AgInBi (Immm)

The starting structure is a calculated one from the Alexandria database (agm005650761).

Method
The geometry is from r2SCAN (our DFT code, 500 eV cutoff) under symmetry constraints. Values from PBEsol (our DFT code) and the machine-learned potential PET-OMAD-S follow a separate relaxation.

Computing times, on virtual CPUs of a shared Intel Xeon server
Method | k-points | One run
r2SCAN (our DFT code) | 9×9×9 | 2.6 min on 1 CPU
r2SCAN (VASP) | 9×9×9 | not given
PBEsol (our DFT code) | 9×9×9 | 1.9 min on 1 CPU
r2SCAN+SOC (our DFT code) | 9×9×9 | 4.2 min on 4 CPUs
HSE06 (our DFT code) | 9×9×9 | 2.3 min on 16 CPUs
HISS (our DFT code) | 9×9×9 | 2.6 min on 16 CPUs
PET-OMAD-S | n/a | under 1 s on 1 CPU
One run is the wall time to compute the 6-atom cell from scratch, at fixed geometry with those k-points, plus any analysis of its bands, orbitals and charges, which differs between methods.

The density of states is a broadened average over interpolated bands, and can be 20% or more from the value at the Fermi level itself.

Structure
The crystal is orthorhombic (Immm). Its primitive cell in extended XYZ format, in Å:
6
Lattice="-4.2361 0 0 0 5.9564 0 2.118 -2.9782 -5.947" pbc="T T T"
Ag -2.118 2.978 -1.442
Ag 0 0 -4.505
In 0 1.448 0
In 0 4.508 0
Bi 0 2.978 -3.507
Bi -2.118 0 -2.44

Properties
Property | r2SCAN | PBEsol | PET-OMAD-S
Formation energy (eV/atom) | 0.071 | 0.021 | 0.022
Volume per atom (Å³) | 25.01 | 24.15 | 24.08
Density of states at E_F (states/eV per atom) | 0.41 | 0.41 | n/a
Highest phonon at Γ (cm⁻¹) | n/a | 171 | 183

It has no band gap in r2SCAN. It has none in HSE06 or HISS either.

Stability
At 0 K, PBEsol finds almost no stiffness against one strain. In r2SCAN it is unstable against its elements.